Ni4Au (Immm)

This crystal was built from Ni4Cu (Immm) by replacing Cu by Au.

Our DFT code relaxed the cell in PBEsol, with our DFT code's soft PAW datasets, plane waves to 420 eV, Gaussian smearing of 0.1 eV. That geometry also served for the hybrid HSE06 (our DFT code) and MS-B86bl (VASP). A copy was also relaxed with the machine-learned potential MACE-MPA-0.

Computing times, on virtual CPUs of a shared AMD EPYC server
Method | k-points | One run
PBEsol (our DFT code) | 13×13×13 | 68 s on 2 CPUs
MS-B86bl (VASP) | 13×13×13 | not given
r2SCAN (VASP) | 13×13×13 | not given
HSE06 (our DFT code) | 12×12×12 | 84 s on 16 CPUs
MACE-MPA-0 | n/a | under 1 s on 1 CPU
PBEsol+DMFT (w2dynamics) | 14×14×14 | not given
One run is the wall time to compute the 5-atom cell from scratch, at fixed geometry with those k-points, plus any analysis of its bands, orbitals and charges, which differs between methods. DMFT's k-points and times are for primitive cells, which can have fewer atoms, and one run covers its bands and all the iterations of its loop.

HSE06 tends to make a metal's bands too wide and its moments too large, so a GGA is often nearer to measurement. MS-B86bl is a meta-GGA “made simple”, meant for molecules on metals. The density of states is a broadened average over interpolated bands, and can be 20% or more from the value at the Fermi level itself. The spins were started parallel, and another order may lie lower.

The crystal is orthorhombic (Immm). Its primitive cell in POSCAR format:
Ni4Au
1.0
-2.61 0 0
0 -3.4182 0
-1.305 -1.7091 6.6048
Ni Au
4 1
Direct
0.7957 0.7957 0.4087
0.2043 0.2043 0.5913
0.6143 0.6143 0.7714
0.3857 0.3857 0.2286
0 0 0

Property | Method and value
Formation energy (eV/atom) | PBEsol gives 0.084, MACE-MPA-0 gives 0.093
Spin moment per atom (μB) | PBEsol gives 0.45, HSE06 gives 0.67, MS-B86bl gives 0.56
Volume per atom (Å³) | PBEsol gives 11.78, MACE-MPA-0 gives 12.39
Bulk modulus (GPa) | MACE-MPA-0 gives 178
Density of states within 0.4 eV of E_F (states/eV per atom) | PBEsol gives 1.50, HSE06 gives 0.31, MS-B86bl gives 1.12

It has no band gap in PBEsol, and the states at the Fermi level are mainly Ni d. It has none in HSE06 either. Dynamical mean-field theory (PBEsol+DMFT in w2dynamics; U = 8.5 eV and J = 0.93 eV on Ni d) describes the paramagnet at 600 K. Such results depend on U and J. The paramagnet is a Fermi liquid. It has a mass enhancement of 2.5 and no large unscreened d moment.

At 0 K, MACE-MPA-0 finds no imaginary vibration in a supercell of 80 atoms. In PBEsol it is unstable against its elements.